Relaxed structures: Gd3InO6

In Gd3InO6, one In atom in 4 was replaced by Sn or Hg. All runs used one cell of 40 atoms, in which the atoms and the lattice relaxed.

Gd3InO6 (Cmc21), spin-polarized, relaxed in r2SCAN:
{"group": "Cmc2_1", "cell": {"a": 9.037, "b": 11.319, "c": 5.633}, "sites": [["Gd", "4a", 0, 0.1014, 0.4996], ["Gd", "8b", 0.1957, 0.3939, 0.5518], ["In", "4a", 0, 0.3166, 0.0686], ["O", "4a", 0, 0.2808, 0.7166], ["O", "4a", 0, 0.4734, 0.2638], ["O", "8b", 0.1604, 0.0176, 0.7753], ["O", "8b", 0.1635, 0.2347, 0.2702]]}

Gd3InO6 (Cmc21), spin-polarized, relaxed in HSE06:
{"group": "Cmc2_1", "cell": {"a": 9.04, "b": 11.345, "c": 5.628}, "sites": [["Gd", "4a", 0, 0.1013, 0.5008], ["Gd", "8b", 0.1956, 0.3942, 0.5514], ["In", "4a", 0, 0.3141, 0.0701], ["O", "4a", 0, 0.282, 0.7177], ["O", "4a", 0, 0.4713, 0.2584], ["O", "8b", 0.1604, 0.0173, 0.7759], ["O", "8b", 0.1634, 0.2338, 0.2707]]}

Gd3InO6 (Cmc21), spin-polarized, relaxed in HISS:
{"group": "Cmc2_1", "cell": {"a": 9.018, "b": 11.317, "c": 5.614}, "sites": [["Gd", "4a", 0, 0.1016, 0.9982], ["Gd", "8b", 0.1952, 0.3942, 0.9488], ["In", "4a", 0, 0.3136, 0.4294], ["O", "4a", 0, 0.2821, 0.7802], ["O", "4a", 0, 0.4706, 0.2442], ["O", "8b", 0.1605, 0.0172, 0.7237], ["O", "8b", 0.1629, 0.2341, 0.2299]]}

Sn substituting for In in Gd3InO6 (Cmc21), 1 in 4, spin-polarized, relaxed in PBEsol:
40
Lattice="8.9869 0 0 -4.4935 -5.615 -5.6145 4.4935 5.6011 -5.6005" pbc="T T T"
O 1.442 -0.19 -9.676
O 7.545 -0.19 -9.676
O 4.493 -0.282 -9.636
Gd 8.987 1.12 -8.416
Gd 2.727 -1.219 -8.121
Gd 6.26 -1.219 -8.121
In 4.493 1.988 -8.037
O 4.493 -2.543 -7.221
O 8.987 3.122 -7.213
O -1.455 -2.675 -6.925
O 1.455 -2.675 -6.925
O 1.436 0.181 -6.88
O 4.493 0.242 -6.856
O 7.551 0.181 -6.88
O 3.023 2.951 -6.906
O 5.964 2.951 -6.906
Gd 0 -1.157 -5.636
Gd 4.493 4.466 -5.61
Gd -1.758 -4.418 -5.333
Gd 1.758 -4.418 -5.333
Gd 2.721 1.196 -5.319
Gd 6.266 1.196 -5.319
Sn 4.493 -1.935 -5.238
In 8.987 3.611 -5.234
O 0 -3.145 -4.415
O 4.493 2.476 -4.425
O 3.073 -2.928 -4.157
O 5.914 -2.928 -4.157
O 1.443 -0.212 -4.074
O 7.544 -0.212 -4.074
O 7.52 2.64 -4.107
O 10.454 2.64 -4.107
O 4.493 -0.195 -3.941
Gd 8.987 1.12 -2.836
Gd 2.721 -1.19 -2.49
Gd 6.266 -1.19 -2.49
In 4.493 1.951 -2.449
O 1.442 0.19 -1.265
O 7.545 0.19 -1.265
O 4.493 0.236 -1.178

Sn substituting for In in Gd3InO6 (Cmc21), 1 in 4, spin-polarized, relaxed in r2SCAN:
40
Lattice="9.0458 0 0 -4.5229 -5.6635 -5.6516 4.5229 5.6475 -5.6354" pbc="T T T"
O 4.523 -0.324 -9.744
O 1.453 -0.196 -9.731
O 7.592 -0.196 -9.731
Gd 9.046 1.127 -8.459
Gd 2.751 -1.23 -8.172
Gd 6.295 -1.23 -8.172
In 4.523 2.052 -8.083
O 4.523 -2.571 -7.262
O 9.046 3.157 -7.242
O -1.459 -2.694 -6.975
O 1.459 -2.694 -6.975
O 4.523 0.299 -6.961
O 1.447 0.182 -6.919
O 7.599 0.182 -6.919
O 3.044 2.985 -6.947
O 6.002 2.985 -6.947
Gd 0 -1.168 -5.665
Gd 4.523 4.502 -5.63
Gd -1.769 -4.458 -5.37
Gd 1.769 -4.458 -5.37
Gd 2.743 1.2 -5.357
Gd 6.302 1.2 -5.357
Sn 4.523 -1.978 -5.258
In 9.046 3.604 -5.259
O 0 -3.181 -4.432
O 4.523 2.487 -4.436
O 3.102 -2.964 -4.181
O 5.944 -2.964 -4.181
O 1.454 -0.22 -4.096
O 7.591 -0.22 -4.096
O 7.57 2.651 -4.137
O 10.522 2.651 -4.137
O 4.523 -0.22 -3.978
Gd 9.046 1.125 -2.843
Gd 2.744 -1.195 -2.508
Gd 6.302 -1.195 -2.508
In 4.523 1.993 -2.459
O 1.453 0.191 -1.267
O 7.592 0.191 -1.267
O 4.523 0.281 -1.219

Sn substituting for In in Gd3InO6 (Cmc21), 1 in 4, spin-polarized, relaxed in HISS:
40
Lattice="9.0228 0 0 -4.5114 -5.6778 -5.6436 4.5114 5.642 -5.6077" pbc="T T T"
O 4.511 -0.384 -9.775
O 1.449 -0.21 -9.693
O 7.573 -0.21 -9.693
Gd 9.023 1.118 -8.424
Gd 2.754 -1.239 -8.147
Gd 6.268 -1.239 -8.147
In 4.511 2.091 -8.039
O 4.511 -2.59 -7.252
O 9.023 3.166 -7.189
O -1.453 -2.691 -6.952
O 1.453 -2.691 -6.952
O 4.511 0.327 -6.999
O 1.445 0.169 -6.892
O 7.577 0.169 -6.892
O 3.041 2.984 -6.917
O 5.982 2.984 -6.917
Gd 0 -1.178 -5.635
Gd 4.511 4.492 -5.589
Gd -1.763 -4.473 -5.366
Gd 1.763 -4.473 -5.366
Gd 2.741 1.182 -5.342
Gd 6.281 1.182 -5.342
Sn 4.511 -2.013 -5.242
In 9.023 3.547 -5.217
O 0 -3.212 -4.404
O 4.511 2.455 -4.396
O 3.105 -2.982 -4.175
O 5.918 -2.982 -4.175
O 1.451 -0.227 -4.078
O 7.572 -0.227 -4.078
O 7.547 2.63 -4.119
O 10.498 2.63 -4.119
O 4.511 -0.28 -3.995
Gd 9.023 1.119 -2.819
Gd 2.747 -1.194 -2.505
Gd 6.276 -1.194 -2.505
In 4.511 2.052 -2.43
O 1.453 0.18 -1.256
O 7.57 0.18 -1.256
O 4.511 0.335 -1.271

Hg substituting for In in Gd3InO6 (Cmc21), 1 in 4, spin-polarized, relaxed in PBEsol:
40
Lattice="8.9559 0 0 -4.478 -5.5983 -5.5924 4.478 5.6145 -5.6086" pbc="T T T"
O 1.435 -0.195 -9.679
O 7.521 -0.195 -9.679
O 4.478 -0.249 -9.642
Gd 8.956 1.167 -8.42
Gd 2.724 -1.192 -8.114
Gd 6.232 -1.192 -8.114
In 4.478 2.065 -8.041
O 4.478 -2.449 -7.332
O 8.956 3.153 -7.197
O -1.454 -2.653 -6.909
O 1.454 -2.653 -6.909
O 1.431 0.203 -6.869
O 7.524 0.203 -6.869
O 4.478 0.328 -6.886
O 3.017 2.996 -6.871
O 5.939 2.996 -6.871
Gd 0 -1.141 -5.642
Gd 4.478 4.478 -5.63
Gd -1.764 -4.39 -5.305
Gd 1.764 -4.39 -5.305
Hg 4.478 -2.022 -5.281
Gd 2.745 1.191 -5.321
Gd 6.211 1.191 -5.321
In 8.956 3.618 -5.229
O 0 -3.123 -4.412
O 4.478 2.511 -4.41
O 1.435 -0.205 -4.084
O 7.521 -0.205 -4.084
O 7.486 2.636 -4.116
O 10.426 2.636 -4.116
O 2.939 -3.014 -3.938
O 6.017 -3.014 -3.938
O 4.478 -0.121 -3.943
Gd 8.956 1.134 -2.842
Gd 2.737 -1.201 -2.531
Gd 6.219 -1.201 -2.531
In 4.478 1.94 -2.451
O 1.432 0.21 -1.283
O 7.524 0.21 -1.283
O 4.478 0.255 -1.177

Hg substituting for In in Gd3InO6 (Cmc21), 1 in 4, spin-polarized, relaxed in r2SCAN:
40
Lattice="9.0272 0 0 -4.5136 -5.6445 -5.6361 4.5136 5.651 -5.6427" pbc="T T T"
O 4.514 -0.281 -9.733
O 1.447 -0.204 -9.744
O 7.581 -0.204 -9.744
Gd 9.027 1.171 -8.472
Gd 2.744 -1.209 -8.172
Gd 6.283 -1.209 -8.172
In 4.514 2.081 -8.091
O 4.514 -2.479 -7.376
O 9.027 3.173 -7.226
O -1.461 -2.676 -6.962
O 1.461 -2.676 -6.962
O 4.514 0.338 -6.952
O 1.445 0.199 -6.913
O 7.582 0.199 -6.913
O 3.05 3.007 -6.924
O 5.977 3.007 -6.924
Gd 0 -1.154 -5.672
Gd 4.514 4.503 -5.656
Gd 2.762 1.198 -5.358
Gd 6.265 1.198 -5.358
Gd -1.778 -4.426 -5.346
Gd 1.778 -4.426 -5.346
Hg 4.514 -2.015 -5.331
In 9.027 3.624 -5.255
O 0 -3.156 -4.43
O 4.514 2.512 -4.422
O 1.448 -0.211 -4.107
O 7.579 -0.211 -4.107
O 7.549 2.653 -4.149
O 10.505 2.653 -4.149
O 2.971 -3.036 -3.977
O 6.056 -3.036 -3.977
O 4.514 -0.161 -3.99
Gd 9.027 1.136 -2.852
Gd 2.759 -1.214 -2.544
Gd 6.268 -1.214 -2.544
In 4.514 1.977 -2.456
O 1.446 0.207 -1.285
O 7.582 0.207 -1.285
O 4.514 0.283 -1.214
